Relaxed structures: ZrPdSi

In ZrPdSi, every Pd atom was replaced by Co, Ni or Pt. Each began in the structure of ZrPdSi, and the atoms and the lattice relaxed within its symmetry.

ZrCoSi (P63mc), unstable to distortion according to a learned potential, relaxed in PBEsol (VASP):
{"group": "P6_3mc", "cell": {"a": 3.975, "c": 6.466}, "sites": [["Co", "2b", "1/3", "2/3", 0.1977], ["Si", "2b", "1/3", "2/3", 0.7676], ["Zr", "2a", 0, 0, 0.0015]]}

ZrNiSi (P63mc), relaxed in r2SCAN (VASP):
{"group": "P6_3mc", "cell": {"a": 4.016, "c": 6.537}, "sites": [["Ni", "2b", "1/3", "2/3", 0.1863], ["Si", "2b", "1/3", "2/3", 0.7732], ["Zr", "2a", 0, 0, 0.0073]]}

ZrPtSi (P63mc), relaxed in PBEsol (VASP):
{"group": "P6_3mc", "cell": {"a": 4.209, "c": 6.575}, "sites": [["Pt", "2b", "1/3", "2/3", 0.1879], ["Si", "2b", "1/3", "2/3", 0.7761], ["Zr", "2a", 0, 0, 0.0027]]}

ZrNiSi (P63mc), held on the lattice of ZrPdSi, relaxed in r2SCAN (VASP):
{"group": "P6_3mc", "cell": {"a": 4.222, "c": 6.642}, "sites": [["Ni", "2b", "1/3", "2/3", 0.1736], ["Si", "2b", "1/3", "2/3", 0.7786], ["Zr", "2a", 0, 0, 0.0146]]}

ZrNiSi (P63mc), held on the lattice of ZrPdSi, relaxed in PBEsol (VASP):
{"group": "P6_3mc", "cell": {"a": 4.203, "c": 6.541}, "sites": [["Ni", "2b", "1/3", "2/3", 0.1775], ["Si", "2b", "1/3", "2/3", 0.7765], ["Zr", "2a", 0, 0, 0.0128]]}
